Relaxed structures: CaHgI2

In CaHgI2, every I atom was replaced by Cl or Br. Each began in the structure of CaHgI2, and the atoms and the lattice relaxed within its symmetry.

CaHgI2 (R-3m), relaxed in LDA (our DFT code):
{"group": "R-3m", "cell": {"a": 4.286, "c": 27.241}, "sites": [["Ca", "3a", 0, 0, 0], ["Hg", "3b", 0, 0, 0.5], ["I", "6c", 0, 0, 0.2675]]}

CaHgCl2 (R-3m), relaxed in PBEsol (VASP):
{"group": "R-3m", "cell": {"a": 4.011, "c": 27.438}, "sites": [["Ca", "3a", 0, 0, 0], ["Cl", "6c", 0, 0, 0.2816], ["Hg", "3b", 0, 0, 0.5]]}

CaHgCl2 (R-3m), relaxed in LDA (CP2K) (doubtful: it relaxed to a cell whose proportions differ from the given one's by over 8%):
{"group": "R-3m", "cell": {"a": 3.961, "c": 24.99}, "sites": [["Ca", "3a", 0, 0, 0], ["Cl", "6c", 0, 0, 0.2767], ["Hg", "3b", 0, 0, 0.5]]}

CaHgBr2 (R-3m), relaxed in PBEsol (VASP):
{"group": "R-3m", "cell": {"a": 4.154, "c": 28.049}, "sites": [["Br", "6c", 0, 0, 0.277], ["Ca", "3a", 0, 0, 0], ["Hg", "3b", 0, 0, 0.5]]}

CaHgBr2 (R-3m), relaxed in LDA (our DFT code):
{"group": "R-3m", "cell": {"a": 4.044, "c": 26.309}, "sites": [["Br", "6c", 0, 0, 0.2729], ["Ca", "3a", 0, 0, 0], ["Hg", "3b", 0, 0, 0.5]]}

CaHgBr2 (R-3m), held on the lattice of CaHgI2, relaxed in r2SCAN (our DFT code):
{"group": "R-3m", "cell": {"a": 4.473, "c": 30.053}, "sites": [["Br", "6c", 0, 0, 0.2848], ["Ca", "3a", 0, 0, 0], ["Hg", "3b", 0, 0, 0.5]]}

CaHgBr2 (R-3m), held on the lattice of CaHgI2, relaxed in PBEsol (VASP):
{"group": "R-3m", "cell": {"a": 4.392, "c": 28.823}, "sites": [["Br", "6c", 0, 0, 0.2825], ["Ca", "3a", 0, 0, 0], ["Hg", "3b", 0, 0, 0.5]]}

CaHgBr2 (R-3m), held on the lattice of CaHgI2, relaxed in LDA (CP2K):
{"group": "R-3m", "cell": {"a": 4.317, "c": 27.49}, "sites": [["Br", "6c", 0, 0, 0.2792], ["Ca", "3a", 0, 0, 0], ["Hg", "3b", 0, 0, 0.5]]}
